Relaxed structures from a DFT study of interstitial Cu in YOF (R-3m)

They can include metastable forms and reference structures, such as a clean host or a free molecule. Learned potentials proposed many of the starting structures, and made any amorphous part.

A periodic cell (CuF22O22Y22, charge +2, atomic moments summing to 0.9 μB), relaxed in r2SCAN:
67
Lattice="7.5924 -6.5752 0 -7.5924 -2.1917 6.2998 -1.8981 -7.6711 -6.2998" pbc="T T T"
F -0.027 -8.758 -5.647
Y 1.808 -9.84 -4.718
Y 3.788 -13.149 -4.553
Y -1.904 -9.866 -4.55
O 0.034 -10.927 -3.981
O 3.826 -10.695 -3.963
O -1.902 -7.667 -3.998
Cu 3.798 -8.767 -3.151
O -0.006 -13.135 -2.305
O -5.695 -9.855 -2.274
O -1.895 -9.877 -2.29
O 2.119 -9.695 -2.344
O 3.769 -6.839 -2.34
O -0.028 -6.551 -2.282
O -3.801 -6.529 -2.324
O 5.721 -9.887 -2.222
Y -3.798 -10.957 -1.754
Y -5.717 -7.664 -1.757
Y -1.907 -7.68 -1.755
Y -0.002 -10.959 -1.749
Y 0.013 -4.374 -1.723
Y 3.86 -11.03 -1.582
Y 5.787 -7.694 -1.585
Y 1.78 -7.596 -1.637
F -1.84 -12.066 -0.694
F 1.875 -11.958 -0.723
F 0.019 -8.81 -0.727
F -7.632 -8.748 -0.696
F -3.794 -8.692 -0.737
F 1.983 -5.469 -0.695
F 0.028 -2.2 -0.656
F -1.892 -5.543 -0.624
F 3.863 -8.805 -0.537
F -3.861 -10.921 0.534
F -5.698 -7.607 0.621
F -1.98 -14.256 0.691
F -0.016 -10.917 0.725
F -1.873 -7.766 0.719
F 1.844 -7.659 0.691
F 5.743 -7.621 0.73
F -3.797 -4.458 0.732
F 0.042 -4.402 0.692
F 3.858 -4.351 0.725
Y -1.778 -12.13 1.633
Y -3.857 -8.695 1.579
Y -7.604 -8.776 1.72
Y 0.005 -8.767 1.745
Y 3.8 -8.769 1.75
Y 1.902 -5.475 1.746
Y -5.683 -5.47 1.751
Y -1.873 -5.486 1.753
O -5.719 -9.838 2.218
O -2.116 -10.03 2.34
O 1.897 -9.849 2.286
O -7.563 -6.599 2.279
O -3.789 -6.622 2.321
O 0.008 -6.59 2.302
O 3.797 -6.574 2.279
O -1.895 -3.296 2.27
O -0.031 -8.799 3.978
O -5.688 -5.483 3.995
O -1.897 -5.481 4.018
Y -5.686 -3.284 4.546
Y -3.786 -6.576 4.55
Y -0.001 -6.579 4.55
F -1.957 -7.703 5.57
F -3.842 -4.433 5.567

A periodic cell (CuF22O22Y22, charge +2, atomic moments summing to 0.9 μB), relaxed in r2SCAN:
67
Lattice="7.5924 -6.5752 0 -7.5924 -2.1917 6.2998 -1.8981 -7.6711 -6.2998" pbc="T T T"
F -0.11 -8.812 -5.598
Y 3.683 -13.187 -4.688
Y 1.891 -9.923 -4.57
Y -1.907 -9.925 -4.55
O 3.774 -11.006 -4.062
O -0.001 -11.004 -3.997
O 1.912 -7.741 -4.01
O -1.883 -7.396 -3.934
Cu -1.893 -5.575 -3.108
O 0.006 -13.208 -2.288
O 5.678 -10.301 -2.349
O -5.696 -9.898 -2.301
O -1.904 -9.866 -2.333
O 1.872 -9.887 -2.272
O -3.664 -6.51 -2.298
O -0.008 -6.611 -2.247
Y -3.819 -11.002 -1.744
Y -0.01 -11.013 -1.747
Y -5.678 -7.712 -1.746
Y 1.891 -7.706 -1.72
Y 5.702 -7.691 -1.72
Y 3.657 -10.956 -1.621
Y -1.866 -7.812 -1.561
Y 0.118 -4.437 -1.597
F -5.726 -12.064 -0.662
F 1.876 -12.131 -0.69
F -1.894 -12.023 -0.732
F -7.533 -8.818 -0.694
F -3.808 -8.776 -0.708
F 3.904 -8.82 -0.703
F 1.916 -5.55 -0.651
F -0.086 -2.271 -0.742
F 0.002 -8.841 -0.646
F -1.848 -5.625 -0.516
F -1.933 -14.242 0.557
F -3.785 -10.961 0.659
F 0.007 -11.035 0.705
F 1.938 -7.759 0.684
F -5.661 -7.71 0.695
F 5.768 -7.691 0.749
F -3.849 -4.424 0.698
F 0.043 -4.371 0.726
F 3.763 -4.426 0.655
F -1.904 -7.845 0.761
Y -1.929 -12.049 1.604
Y -7.462 -8.859 1.624
Y -3.785 -8.823 1.771
Y 0.021 -8.833 1.769
Y 3.794 -8.824 1.754
Y -5.711 -5.544 1.757
Y -1.906 -5.539 1.767
Y 1.889 -5.536 1.752
O 1.9 -9.932 2.315
O -7.685 -6.721 2.295
O -3.802 -6.619 2.298
O 0 -6.629 2.268
O 3.808 -6.607 2.308
O -1.898 -3.347 2.288
O -1.888 -9.988 2.375
O -3.801 -8.819 4.014
O 0.003 -8.804 4.031
O -5.697 -5.54 4.014
O -1.901 -5.525 4.048
Y 0.006 -6.614 4.548
Y -3.788 -6.619 4.559
Y -5.69 -3.328 4.56
F -1.937 -7.774 5.588

A periodic cell (CuF22O22Y22, charge +3), relaxed in HSE06:
67
Lattice="7.5924 -6.5752 0 -7.5924 -2.1917 6.2998 -1.8981 -7.6711 -6.2998" pbc="T T T"
F -0.031 -8.757 -5.643
F 2.035 -11.973 -5.513
Y 1.79 -9.785 -4.734
Y 3.788 -13.226 -4.561
Y -1.882 -9.877 -4.521
O -1.89 -7.683 -3.977
O 0.075 -10.901 -3.923
O 3.849 -10.479 -3.923
Cu 3.807 -8.762 -3.142
O 2.293 -9.57 -2.364
O 3.766 -7.042 -2.359
O -3.794 -6.478 -2.364
O -0.009 -13.142 -2.295
O -1.904 -9.879 -2.275
O -5.69 -9.838 -2.264
O -0.036 -6.535 -2.267
O 5.779 -9.926 -2.193
Y -3.798 -10.941 -1.76
Y -1.905 -7.674 -1.761
Y -5.709 -7.649 -1.768
Y -0.068 -10.996 -1.713
Y 0.052 -4.371 -1.716
Y 5.828 -7.742 -1.553
Y 1.747 -7.559 -1.63
Y 3.919 -11.03 -1.529
F 0.071 -8.84 -0.766
F -3.787 -8.626 -0.76
F -1.84 -12.073 -0.668
F 1.868 -11.863 -0.748
F -7.663 -8.741 -0.683
F 2.072 -5.466 -0.711
F -1.885 -5.59 -0.581
F 0.056 -2.2 -0.644
F 3.964 -8.868 -0.479
F -3.938 -10.852 0.492
F -5.683 -7.555 0.594
F -2.048 -14.25 0.729
F 1.867 -7.646 0.683
F 0.094 -4.405 0.699
F -0.046 -10.878 0.783
F -1.84 -7.855 0.764
F 5.782 -7.624 0.756
F -3.778 -4.516 0.775
Y -3.892 -8.688 1.541
Y -1.722 -12.16 1.649
Y -7.617 -8.774 1.729
Y 0.096 -8.723 1.727
Y 3.825 -8.78 1.774
Y -5.661 -5.47 1.774
Y -1.855 -5.495 1.781
Y 1.929 -5.454 1.775
O -5.75 -9.794 2.206
O 1.931 -9.84 2.289
O -7.529 -6.61 2.281
O 0.037 -6.578 2.311
O 3.8 -6.582 2.284
O -1.876 -3.307 2.279
O -2.271 -10.148 2.38
O -3.772 -6.665 2.376
O -0.048 -8.82 3.936
O -5.675 -5.463 3.991
O -1.876 -5.468 4.029
Y -0.004 -6.594 4.54
Y -5.683 -3.27 4.535
Y -3.761 -6.497 4.574
F -2.006 -7.747 5.529
F -3.857 -4.427 5.557

A periodic cell (CuF22O22Y22, charge +2, net moment 1 μB), relaxed in HSE06:
67
Lattice="7.5924 -6.5752 0 -7.5924 -2.1917 6.2998 -1.8981 -7.6711 -6.2998" pbc="T T T"
F 0.009 -8.691 -5.689
Y 3.792 -13.123 -4.565
Y -2.029 -9.775 -4.536
Y 2.014 -9.769 -4.532
O -0.009 -10.932 -4.417
O 3.805 -10.931 -4.005
O -1.92 -7.645 -4.004
O 1.911 -7.641 -3.988
O 0.008 -13.056 -2.335
O -1.856 -9.883 -2.335
O 1.831 -9.883 -2.328
O 5.681 -9.865 -2.309
O -5.692 -9.837 -2.314
O -3.806 -6.552 -2.311
O -0.017 -6.58 -2.327
Y 5.693 -7.674 -1.75
Y -0.121 -4.452 -1.783
Y 3.783 -10.953 -1.743
Y -3.798 -10.949 -1.741
Y -0.016 -10.936 -1.669
Y -1.91 -7.662 -1.741
Y 1.887 -7.662 -1.739
Y -5.668 -7.645 -1.749
F -1.914 -12.041 -0.688
F 1.9 -12.041 -0.657
F -3.771 -8.766 -0.728
F 3.76 -8.771 -0.726
F -7.591 -8.683 -0.743
F -0.02 -8.735 -0.685
F -1.927 -5.496 -0.716
F -5.667 -12.029 -0.625
F 1.885 -5.525 -0.628
F -0.01 -2.166 -0.624
Cu 1.896 -3.273 -0.01
F -0.006 -10.947 0.645
F -0.034 -4.389 0.611
F 3.804 -4.388 0.611
F -1.866 -14.219 0.711
F -3.773 -10.917 0.699
F -5.679 -7.678 0.671
F 1.892 -7.727 0.725
F 5.648 -7.656 0.684
F -1.927 -7.646 0.714
F -3.785 -4.373 0.676
Y -1.89 -12.035 1.729
Y -7.586 -8.751 1.724
Y -3.789 -8.751 1.726
Y -0.031 -8.766 1.735
Y 3.79 -8.778 1.722
Y -5.683 -5.476 1.66
Y -1.9 -5.463 1.726
Y 1.897 -5.608 1.768
O -1.893 -9.861 2.296
O 1.886 -9.928 2.319
O -0.006 -6.576 2.3
O 3.796 -6.58 2.297
O -7.531 -6.531 2.313
O -3.842 -6.531 2.321
O -1.916 -3.276 2.303
O -3.778 -8.769 3.991
O -0.005 -8.737 3.989
O -1.884 -5.465 3.982
O -5.69 -5.478 4.396
Y -3.669 -6.638 4.521
Y -5.697 -3.131 4.515
Y 0.002 -6.539 4.563
F -1.856 -7.661 5.6

A periodic cell (CuF22O22Y22, charge +1), relaxed in HSE06:
67
Lattice="7.5924 -6.5752 0 -7.5924 -2.1917 6.2998 -1.8981 -7.6711 -6.2998" pbc="T T T"
F 0.01 -8.601 -5.665
Y 3.79 -13.131 -4.562
Y -1.996 -9.797 -4.562
Y 1.984 -9.794 -4.561
O -0.008 -10.933 -4.352
O 3.807 -10.929 -4.009
O -1.918 -7.653 -4.006
O 1.915 -7.649 -3.988
O 0.004 -13.057 -2.341
O -1.856 -9.876 -2.335
O 1.841 -9.888 -2.331
O 5.678 -9.866 -2.306
O -5.697 -9.836 -2.306
O -3.815 -6.558 -2.317
O -0.021 -6.573 -2.326
Y 3.781 -10.954 -1.753
Y -3.79 -10.944 -1.75
Y -1.911 -7.665 -1.754
Y 5.696 -7.665 -1.752
Y -5.688 -7.643 -1.757
Y -0.09 -4.426 -1.754
Y -0.012 -10.938 -1.713
Y 1.89 -7.672 -1.749
F -7.593 -8.665 -0.756
F -5.578 -11.987 -0.653
F -1.913 -12.044 -0.693
F -3.775 -8.758 -0.724
F 3.763 -8.773 -0.727
F -0.016 -8.733 -0.695
F 1.886 -5.611 -0.654
F -1.949 -5.506 -0.733
F -0.102 -2.117 -0.651
F 1.902 -12.047 -0.649
Cu 1.896 -3.271 -0.01
F -0.005 -10.942 0.638
F -0.119 -4.437 0.638
F 3.892 -4.44 0.64
F -1.868 -14.22 0.713
F -3.753 -10.905 0.715
F -5.686 -7.68 0.681
F -1.921 -7.65 0.713
F 1.894 -7.743 0.731
F 5.628 -7.643 0.704
F -3.787 -4.371 0.684
Y -1.888 -12.036 1.737
Y -0.011 -8.768 1.742
Y 3.784 -8.772 1.739
Y -7.588 -8.739 1.736
Y -3.789 -8.748 1.739
Y 1.895 -5.566 1.739
Y -5.687 -5.475 1.706
Y -1.908 -5.47 1.735
O -1.884 -9.856 2.3
O 1.891 -9.924 2.325
O 0.001 -6.579 2.295
O 3.781 -6.58 2.301
O -7.542 -6.524 2.318
O -3.841 -6.54 2.321
O -1.916 -3.271 2.304
O -3.78 -8.762 3.993
O 0.01 -8.74 3.985
O -1.885 -5.471 3.979
O -5.692 -5.474 4.328
Y -3.705 -6.617 4.548
Y 0.009 -6.544 4.545
Y -5.696 -3.172 4.545
F -1.835 -7.669 5.581

A periodic cell (CuF22O22Y22, net moment 1 μB), relaxed in HSE06:
67
Lattice="7.5924 -6.5752 0 -7.5924 -2.1917 6.2998 -1.8981 -7.6711 -6.2998" pbc="T T T"
F 0.011 -8.806 -5.605
Y 3.714 -13.213 -4.631
Y -1.9 -9.915 -4.554
Y 1.878 -9.898 -4.55
O -0.004 -11.01 -3.989
O 3.702 -10.991 -4.032
O -1.903 -7.746 -4.013
O 1.905 -7.706 -3.991
Cu -1.927 -5.816 -3.094
O 0.005 -13.209 -2.297
O -1.894 -9.955 -2.281
O -5.683 -9.911 -2.294
O 1.878 -9.894 -2.282
O -3.779 -6.66 -2.269
O -0.018 -6.66 -2.258
O 5.692 -9.811 -2.239
Y -3.804 -11.036 -1.724
Y 0.012 -11.035 -1.725
Y 3.789 -10.963 -1.725
Y -5.685 -7.723 -1.745
Y 1.893 -7.711 -1.726
Y 5.697 -7.688 -1.734
Y 0.003 -4.399 -1.732
Y -1.894 -7.883 -1.61
F -5.69 -12.097 -0.678
F -1.895 -12.094 -0.683
F 1.911 -12.102 -0.698
F -3.786 -8.854 -0.673
F -7.553 -8.823 -0.69
F -0.005 -8.848 -0.658
F 3.771 -8.792 -0.673
F 1.881 -5.522 -0.701
F 0.021 -2.218 -0.667
F -1.907 -5.516 -0.579
F -1.882 -14.296 0.581
F -3.79 -11.004 0.706
F 0.011 -11.006 0.698
F -1.898 -7.75 0.703
F -5.654 -7.728 0.668
F 1.882 -7.712 0.695
F 5.678 -7.717 0.69
F -3.81 -4.398 0.696
F 0.017 -4.415 0.697
F 3.756 -4.447 0.671
Y -7.525 -8.811 1.681
Y 3.796 -8.819 1.748
Y -5.664 -5.505 1.74
Y -1.897 -5.518 1.748
Y 1.874 -5.524 1.739
Y -1.894 -12.14 1.77
Y -3.784 -8.828 1.767
Y 0.005 -8.824 1.767
O -1.888 -9.902 2.31
O 1.902 -9.893 2.313
O -7.488 -6.593 2.266
O -3.782 -6.622 2.296
O -0.011 -6.618 2.291
O 3.779 -6.622 2.294
O -1.898 -3.337 2.308
O -3.806 -8.805 4.012
O 0.011 -8.796 4.019
O -5.678 -5.506 4.011
O -1.901 -5.532 4.016
Y -3.809 -6.614 4.552
Y 0.002 -6.611 4.557
Y -5.689 -3.329 4.566
F -1.923 -7.711 5.615

A periodic cell (CuF22O22Y22, charge -1), relaxed in HSE06:
67
Lattice="7.5924 -6.5752 0 -7.5924 -2.1917 6.2998 -1.8981 -7.6711 -6.2998" pbc="T T T"
F -0.018 -8.784 -5.624
Y 3.791 -13.196 -4.57
Y -1.891 -9.87 -4.567
Y 1.905 -9.851 -4.546
O 3.8 -11.098 -4.059
O 1.774 -7.597 -4.062
O -0.022 -10.974 -4.015
O -1.905 -7.69 -4.005
Cu 3.843 -8.78 -3.095
O 0.006 -13.168 -2.302
O -5.689 -9.867 -2.289
O -1.913 -9.866 -2.3
O -3.801 -6.611 -2.294
O -0.031 -6.571 -2.288
O 1.783 -9.931 -2.235
O 5.791 -9.914 -2.24
Y -3.799 -10.954 -1.755
Y -0.035 -10.983 -1.738
Y 3.787 -11 -1.733
Y -5.69 -7.679 -1.736
Y -1.903 -7.674 -1.737
Y 1.884 -7.665 -1.749
Y 5.736 -7.642 -1.731
Y 0.024 -4.399 -1.74
F -1.889 -12.076 -0.693
F 1.909 -12.087 -0.69
F -5.705 -12.043 -0.679
F -7.574 -8.767 -0.686
F -3.796 -8.756 -0.69
F -0.027 -8.748 -0.674
F -1.921 -5.496 -0.679
F 1.877 -5.477 -0.677
F 0.022 -2.171 -0.683
F 3.784 -8.76 -0.562
F -3.78 -10.958 0.55
F -1.876 -14.245 0.661
F 0.025 -10.972 0.662
F 5.713 -7.683 0.673
F -5.683 -7.65 0.671
F -1.911 -7.643 0.683
F 1.887 -7.648 0.681
F -3.802 -4.4 0.68
F -0.014 -4.383 0.675
F 3.772 -4.394 0.672
Y -1.889 -12.057 1.731
Y -3.8 -8.769 1.749
Y 3.798 -8.775 1.741
Y -7.633 -8.744 1.734
Y 0.039 -8.741 1.726
Y -5.69 -5.484 1.736
Y -1.906 -5.484 1.733
Y 1.902 -5.475 1.734
O -1.776 -9.794 2.244
O 1.913 -9.862 2.292
O -7.575 -6.569 2.287
O -0.001 -6.555 2.293
O 3.787 -6.591 2.292
O -3.797 -6.55 2.294
O -1.902 -3.288 2.276
O 0.039 -8.743 4.009
O -5.693 -5.463 4
O -1.889 -5.468 4
O -3.783 -8.636 4.064
Y 0.005 -6.569 4.554
Y -3.796 -6.532 4.566
Y -5.688 -3.284 4.563
F -1.861 -7.661 5.624

A periodic cell (CuF22O22Y22, charge +3, net moment 2 μB), relaxed in HSE06:
67
Lattice="7.5924 -6.5752 0 -7.5924 -2.1917 6.2998 -1.8981 -7.6711 -6.2998" pbc="T T T"
F 0.013 -8.729 -5.609
Y 1.807 -9.913 -4.749
Y 3.787 -13.165 -4.539
Y -1.899 -9.868 -4.54
O 0.037 -10.932 -3.979
O 3.8 -10.679 -3.991
O 2.111 -7.794 -4.006
O -1.881 -7.652 -3.992
Cu 3.798 -8.767 -3.152
O 0 -13.138 -2.314
O -5.702 -9.867 -2.271
O -1.889 -9.866 -2.3
O 2.139 -9.723 -2.306
O 5.483 -9.739 -2.297
O 3.795 -6.854 -2.313
O 0.044 -6.573 -2.319
O -3.799 -6.528 -2.328
Y -3.797 -10.953 -1.776
Y -0.009 -10.964 -1.76
Y -5.725 -7.68 -1.766
Y -1.889 -7.68 -1.773
Y 0.023 -4.382 -1.739
Y 3.799 -11.066 -1.55
Y 1.81 -7.616 -1.561
Y 5.787 -7.62 -1.554
F -1.827 -12.077 -0.734
F 1.858 -12.014 -0.693
F -7.636 -8.751 -0.695
F 0.026 -8.806 -0.727
F -3.792 -8.671 -0.743
F -1.856 -5.466 -0.711
F 1.962 -5.467 -0.712
F -0.011 -2.23 -0.695
F 3.813 -8.77 -0.498
F -3.81 -10.954 0.494
F -1.959 -14.259 0.709
F -0.023 -10.919 0.723
F -5.734 -7.684 0.707
F -1.856 -7.712 0.689
F 1.829 -7.649 0.731
F 5.761 -7.605 0.739
F -3.799 -4.478 0.739
F 0.046 -4.4 0.692
F 3.851 -4.385 0.725
Y -3.797 -8.66 1.547
Y -1.808 -12.11 1.557
Y -7.612 -8.769 1.736
Y 0.012 -8.761 1.757
Y 3.799 -8.773 1.772
Y -5.701 -5.471 1.769
Y -1.865 -5.47 1.762
Y 1.899 -5.483 1.763
O -2.137 -10.003 2.303
O 1.891 -9.86 2.297
O -7.634 -6.578 2.316
O -3.791 -6.622 2.324
O 0.002 -6.587 2.31
O 3.803 -6.583 2.296
O -1.888 -3.283 2.268
O -0.035 -8.793 3.975
O -5.709 -5.498 3.989
O -1.902 -5.471 4
Y -3.784 -6.561 4.536
Y 0.001 -6.572 4.533
Y -5.691 -3.283 4.537
F -1.95 -7.669 5.572
F -3.861 -4.45 5.557

A periodic cell (CuF22O22Y22, charge +2, net moment 1 μB), relaxed in DD-RSH-CAM:
67
Lattice="7.5924 -6.5752 0 -7.5924 -2.1917 6.2998 -1.8981 -7.6711 -6.2998" pbc="T T T"
F 0.009 -8.7 -5.7
Y 3.791 -13.122 -4.565
Y -2.034 -9.773 -4.52
Y 2.018 -9.767 -4.517
O -0.009 -10.931 -4.425
O 3.804 -10.931 -4.003
O -1.922 -7.646 -4.002
O 1.911 -7.642 -3.985
O 0.007 -13.059 -2.329
O -1.858 -9.882 -2.328
O 1.833 -9.88 -2.321
O 5.682 -9.865 -2.311
O -5.693 -9.838 -2.316
O -3.807 -6.552 -2.312
O -0.017 -6.579 -2.329
Y -0.126 -4.454 -1.799
Y -3.801 -10.951 -1.738
Y 3.785 -10.954 -1.74
Y -0.015 -10.936 -1.668
Y -1.91 -7.659 -1.739
Y 1.888 -7.658 -1.736
Y 5.695 -7.675 -1.75
Y -5.666 -7.646 -1.747
F -1.915 -12.042 -0.689
F 1.901 -12.04 -0.655
F -3.77 -8.767 -0.73
F 3.76 -8.769 -0.726
F -7.592 -8.688 -0.748
F -0.019 -8.734 -0.685
F -1.922 -5.493 -0.72
F -5.674 -12.033 -0.615
F 1.885 -5.516 -0.618
F -0.003 -2.17 -0.614
Cu 1.896 -3.273 -0.01
F -0.007 -10.947 0.643
F -0.027 -4.384 0.601
F 3.797 -4.384 0.601
F -1.867 -14.22 0.712
F -3.778 -10.919 0.703
F -5.681 -7.679 0.672
F 1.893 -7.721 0.73
F 5.653 -7.657 0.687
F -1.928 -7.645 0.715
F -3.784 -4.372 0.677
Y -1.892 -12.034 1.726
Y -7.587 -8.755 1.721
Y -3.789 -8.753 1.725
Y -0.033 -8.765 1.733
Y 3.793 -8.776 1.721
Y -5.683 -5.476 1.659
Y -1.897 -5.461 1.723
Y 1.897 -5.612 1.784
O -1.892 -9.861 2.297
O 1.887 -9.925 2.313
O -0.004 -6.575 2.302
O 3.796 -6.579 2.3
O -7.533 -6.533 2.307
O -3.84 -6.532 2.314
O -1.915 -3.275 2.305
O -3.777 -8.767 3.989
O -0.005 -8.739 3.986
O -1.885 -5.466 3.979
O -5.69 -5.479 4.404
Y -3.664 -6.641 4.506
Y -5.697 -3.127 4.5
Y -0.001 -6.54 4.564
F -1.86 -7.659 5.596

A periodic cell (CuF22O22Y22, charge +1), relaxed in DD-RSH-CAM:
67
Lattice="7.5924 -6.5752 0 -7.5924 -2.1917 6.2998 -1.8981 -7.6711 -6.2998" pbc="T T T"
F 0.014 -8.634 -5.677
Y 3.784 -13.131 -4.56
Y -1.991 -9.801 -4.546
Y 1.976 -9.797 -4.54
O -0.008 -10.933 -4.282
O 3.801 -10.931 -4.003
O -1.917 -7.656 -4.004
O 1.912 -7.651 -3.985
O 0.003 -13.069 -2.326
O -1.865 -9.87 -2.324
O 1.851 -9.881 -2.316
O 5.685 -9.866 -2.311
O -5.698 -9.841 -2.31
O -3.817 -6.556 -2.312
O -0.018 -6.571 -2.329
Y -1.912 -7.66 -1.753
Y 5.702 -7.666 -1.754
Y -0.083 -4.425 -1.775
Y 3.785 -10.953 -1.746
Y -3.797 -10.948 -1.744
Y -0.012 -10.937 -1.717
Y 1.892 -7.661 -1.743
Y -5.687 -7.647 -1.749
F -7.597 -8.68 -0.754
F -1.918 -12.045 -0.695
F -3.778 -8.761 -0.727
F 3.77 -8.764 -0.727
F -0.014 -8.73 -0.697
F -1.938 -5.504 -0.74
F -5.6 -12.001 -0.643
F 1.903 -12.048 -0.65
F 1.882 -5.584 -0.643
F -0.077 -2.126 -0.645
Cu 1.896 -3.274 -0.009
F -0.01 -10.941 0.635
F -0.098 -4.416 0.628
F 3.87 -4.429 0.631
F -1.878 -14.224 0.715
F -3.761 -10.909 0.724
F -5.686 -7.684 0.684
F -1.92 -7.651 0.711
F 1.897 -7.73 0.737
F 5.634 -7.645 0.71
F -3.779 -4.368 0.681
Y -1.893 -12.035 1.732
Y -7.59 -8.75 1.729
Y -3.787 -8.753 1.739
Y -0.012 -8.765 1.735
Y 3.787 -8.768 1.736
Y -5.686 -5.476 1.706
Y -1.9 -5.465 1.729
Y 1.897 -5.558 1.756
O -1.883 -9.856 2.297
O 1.89 -9.917 2.31
O 0.001 -6.572 2.295
O 3.781 -6.575 2.308
O -7.55 -6.531 2.302
O -3.833 -6.543 2.31
O -1.913 -3.27 2.307
O -3.781 -8.757 3.989
O 0.009 -8.742 3.977
O -1.887 -5.47 3.977
O -5.69 -5.477 4.264
Y -3.707 -6.612 4.531
Y 0.005 -6.548 4.549
Y -5.697 -3.181 4.527
F -1.842 -7.67 5.573

A periodic cell (CuF22O22Y22, net moment 1 μB), relaxed in DD-RSH-CAM:
67
Lattice="7.5924 -6.5752 0 -7.5924 -2.1917 6.2998 -1.8981 -7.6711 -6.2998" pbc="T T T"
F 0.014 -8.806 -5.603
Y 3.713 -13.216 -4.628
Y -1.9 -9.914 -4.553
Y 1.88 -9.9 -4.55
O -0.004 -11.01 -3.987
O 3.698 -10.994 -4.03
O -1.902 -7.745 -4.012
O 1.905 -7.706 -3.991
Cu -1.927 -5.813 -3.092
O 0.005 -13.209 -2.298
O -1.895 -9.952 -2.28
O -5.683 -9.911 -2.296
O 1.876 -9.893 -2.282
O -3.78 -6.661 -2.271
O -0.019 -6.66 -2.26
O 5.692 -9.809 -2.237
Y -3.803 -11.036 -1.724
Y 0.011 -11.035 -1.725
Y 3.785 -10.96 -1.725
Y -5.685 -7.723 -1.745
Y 1.892 -7.71 -1.726
Y 5.697 -7.69 -1.733
Y 0.006 -4.396 -1.734
Y -1.895 -7.883 -1.614
F -5.688 -12.098 -0.679
F -1.895 -12.095 -0.684
F 1.909 -12.101 -0.7
F -3.782 -8.854 -0.676
F -7.551 -8.824 -0.688
F -0.01 -8.847 -0.66
F 3.768 -8.792 -0.673
F 1.881 -5.522 -0.702
F 0.023 -2.217 -0.667
F -1.907 -5.514 -0.583
F -1.881 -14.296 0.582
F -3.79 -11.003 0.706
F 0.011 -11.004 0.698
F -1.898 -7.751 0.697
F -5.654 -7.732 0.668
F 1.88 -7.711 0.696
F 5.676 -7.715 0.692
F 3.757 -4.451 0.672
F -3.812 -4.399 0.697
F 0.018 -4.415 0.697
Y -7.523 -8.813 1.683
Y 3.795 -8.82 1.748
Y -5.665 -5.506 1.74
Y -1.897 -5.519 1.744
Y 1.873 -5.523 1.739
Y -1.893 -12.139 1.773
Y -3.783 -8.828 1.767
Y 0.005 -8.824 1.766
O -1.888 -9.899 2.312
O 1.902 -9.893 2.314
O -7.484 -6.595 2.267
O -3.782 -6.622 2.297
O -0.012 -6.617 2.294
O 3.78 -6.622 2.294
O -1.898 -3.338 2.309
O -3.806 -8.805 4.01
O 0.011 -8.796 4.018
O -5.675 -5.505 4.011
O -1.9 -5.532 4.013
Y -3.808 -6.615 4.551
Y 0.002 -6.612 4.56
Y -5.689 -3.328 4.567
F -1.924 -7.713 5.618

A periodic cell (CuF22O22Y22, charge -1), relaxed in DD-RSH-CAM:
67
Lattice="7.5924 -6.5752 0 -7.5924 -2.1917 6.2998 -1.8981 -7.6711 -6.2998" pbc="T T T"
F -0.021 -8.786 -5.624
Y 3.79 -13.191 -4.57
Y -1.891 -9.868 -4.567
Y 1.905 -9.85 -4.546
O 3.802 -11.104 -4.055
O 1.766 -7.592 -4.06
O -0.026 -10.976 -4.013
O -1.906 -7.687 -4.003
Cu 3.846 -8.781 -3.096
O 0.007 -13.168 -2.305
O -5.687 -9.868 -2.294
O -1.912 -9.87 -2.303
O -3.801 -6.615 -2.295
O -0.037 -6.567 -2.288
O 1.777 -9.935 -2.237
O 5.793 -9.914 -2.243
Y -3.797 -10.954 -1.752
Y 1.881 -7.665 -1.751
Y -0.03 -10.982 -1.736
Y 3.786 -11.004 -1.732
Y -5.69 -7.68 -1.734
Y -1.903 -7.677 -1.735
Y 5.736 -7.638 -1.73
Y 0.019 -4.394 -1.739
F -1.882 -12.077 -0.698
F 1.913 -12.092 -0.691
F -5.707 -12.046 -0.686
F -7.572 -8.768 -0.689
F -3.796 -8.756 -0.693
F -0.031 -8.746 -0.674
F -1.924 -5.499 -0.679
F 1.869 -5.474 -0.679
F 0.02 -2.165 -0.685
F 3.783 -8.762 -0.56
F -3.779 -10.961 0.544
F -1.869 -14.247 0.663
F 0.03 -10.977 0.662
F 5.714 -7.677 0.677
F -5.679 -7.647 0.673
F -1.913 -7.641 0.686
F 1.883 -7.647 0.685
F -3.803 -4.402 0.685
F -0.017 -4.38 0.678
F 3.768 -4.397 0.672
Y -1.885 -12.057 1.729
Y -3.8 -8.769 1.749
Y 3.797 -8.775 1.736
Y -7.628 -8.747 1.732
Y 0.036 -8.743 1.725
Y -5.691 -5.483 1.736
Y -1.906 -5.483 1.732
Y 1.901 -5.475 1.733
O 1.914 -9.86 2.295
O -1.767 -9.794 2.25
O -7.573 -6.572 2.288
O -0.002 -6.555 2.295
O 3.787 -6.593 2.294
O -3.797 -6.547 2.296
O -1.904 -3.287 2.281
O 0.041 -8.74 4.01
O -5.693 -5.463 4
O -1.888 -5.467 3.998
O -3.784 -8.63 4.065
Y 0.007 -6.568 4.554
Y -3.795 -6.535 4.566
Y -5.688 -3.284 4.564
F -1.855 -7.659 5.624
